Crystal record: LuYNi8B8 (P-4m2)

The starting structure is that of LuYRh8B8 (P-4m2), with Rh replaced by Ni.

VASP relaxed the atoms and the lattice in PBE, with PBE PAW potentials (B, Ni_pv, Y_sv, Lu_3), a 520 eV cutoff, Gaussian smearing of 0.1 eV and 5×5×4 k-points along the computed cell's own vectors. The spins are collinear and spin–orbit coupling is left out, so no moment has an orbital part. An atom's moment is the part within a sphere round it, so the atoms' moments needn't add up to the cell's.

Computing times, on virtual CPUs of a shared server
Method | k-points | Work | Runs | Total CPU time
PBE (VASP) | 5×5×4 | 1 cell of 18 atoms, relaxed | 4 | 62 min
A total includes any relaxation, mostly from another method's geometry, and further runs for band edges, spin states, other properties or references, whose cells and meshes can differ.

The PBE formation energy is against the pure elements, each relaxed by the same method, and has no fitted corrections. In a test on known compounds, such values lay typically 0.05 eV per atom from measured enthalpies, and over 0.18 in one case of ten. It doesn't show whether the crystal is stable against other compounds.

The crystal is tetragonal, P-4m2 (No. 115), with a = 5.030 Å, c = 6.998 Å. These and the sites are of the conventional cell, and the computed one has 18 atoms.

Element | Site | Position | Spin moment in PBE (μB)
B | 4j | 0.3285, 0, 0.1598 | 0.00
B | 4k | 0.1712, 1/2, 0.3384 | 0.00
Ni | 4j | 0, 0.2514, 0.1325 | 0.00
Ni | 4k | 1/2, 0.2506, 0.3639 | 0.00
Y | 1d | 0, 0, 1/2 | 0.00
Lu | 1b | 1/2, 1/2, 0 | 0.00

Net spin moment of the 18-atom cell: PBE gives 0.00 μB
Formation energy: PBE gives −0.445 eV/atom
Volume: PBE gives 9.84 Å³ per atom

In PBE the state given has no atom with a moment of 0.1 μB or more, and no gap or one of under 0.1 eV. Its spins started with sizes of 1.5 μB on Ni. The crystal was first relaxed from a start with parallel spins, and two other patterns of signs were then tried at that geometry. Both ended with much the same moments as the first. An order that wasn't tried may lie lower. The relaxation kept the symmetry of the atoms and their starting spins. Any distortions of under 0.02 Å were then averaged out.